Crystal record: Rb4CuNiF8 (I4/mcm)

The starting structure is that of K2CuF4 (I4/mcm), with the Cu on one of its sites replaced by Ni, and K replaced by Rb.

Method
VASP relaxed the atoms and the lattice in PBE+U, with PBE PAW potentials (F, Ni_pv, Cu, Rb_sv), a 520 eV cutoff, Gaussian smearing of 0.05 eV, U = 6.2 eV on Ni d and 4×4×4 k-points along the computed cell's own vectors. r2SCAN was run once at that geometry, with no U, from the same starting spins. The spins are collinear and spin–orbit coupling is left out, so no moment has an orbital part. An atom's moment is the part within a sphere round it, so the atoms' moments needn't add up to the cell's. In a test, such moments on V to Ni lay typically 0.2 to 0.4 μB from measured ordered moments. In a test, a search of spin orders like the one below ended with antiparallel spins for three in four known antiferromagnets, and with parallel ones for seven in eight ferromagnets.

Computing times, on virtual CPUs of a shared server
Method | k-points | Work | Runs | Total CPU time
PBE+U (VASP) | 4×4×4 | 1 cell of 28 atoms, relaxed | 8 | 38 h
r2SCAN (VASP) | 4×4×4 | 1 cell of 28 atoms, fixed geometry | 1 | 3.4 h
A total includes any relaxation, mostly from another method's geometry, and further runs for band edges, spin states, other properties or references, whose cells and meshes can differ.

The PBE+U formation energy is against the pure elements, each relaxed by the same method but with no U on Ni. It includes the fitted corrections of Wang et al. (2021) that the Materials Project uses: −0.462 eV for each F and −2.541 eV for each Ni. In a test on known compounds, such values lay typically 0.05 eV per atom from measured enthalpies, and over 0.18 in one case of ten. It doesn't show whether the crystal is stable against other compounds.

Structure
The crystal is tetragonal, I4/mcm (No. 140), with a = 5.977 Å, c = 27.434 Å. These and the sites are of the conventional cell, and the computed one has 28 atoms.

Element | Site | Position | Spin moment in PBE+U (μB) | Spin moment in r2SCAN (μB)
F | 8f | 0, 0, 0.1767 | 0.02 | 0.04
F | 8e | 1/4, 1/4, 1/4 | 0.04 | 0.06
F | 8g | 0, 1/2, 0.0727 | 0.07 | 0.06
F | 8h | 0.2289, 0.2711, 0 | 0.07 | 0.06
Ni | 4a | 0, 0, 1/4 | 1.85 | 1.78
Cu | 4d | 0, 1/2, 0 | 0.70 | 0.75
Rb | 8f | 0, 0, 0.0718 | 0.00 | 0.00
Rb | 8g | 0, 1/2, 0.1770 | 0.00 | 0.00

Results
Property | Method and value
Net spin moment of the 28-atom cell | PBE+U gives 6.00 μB, r2SCAN gives 6.00 μB
Formation energy | PBE+U gives −2.635 eV/atom
Volume | PBE+U gives 17.50 Å³ per atom

In PBE+U the state given has parallel spins, and a gap at the computed k-points. Its spins started with sizes of 1 μB on Ni and 1 μB on Cu. The crystal was first relaxed from a start with parallel spins, and two other patterns of signs were then tried at that geometry. The first state is the one given. The nearest other had antiparallel spins that don't cancel, with a net moment of 2.00 μB for this cell, and lay within 1 meV per atom of Cu or Ni of it, above or below. So small a difference leaves the true order open. The relaxation kept the symmetry of the atoms and their starting spins. Any distortions of under 0.02 Å were then averaged out.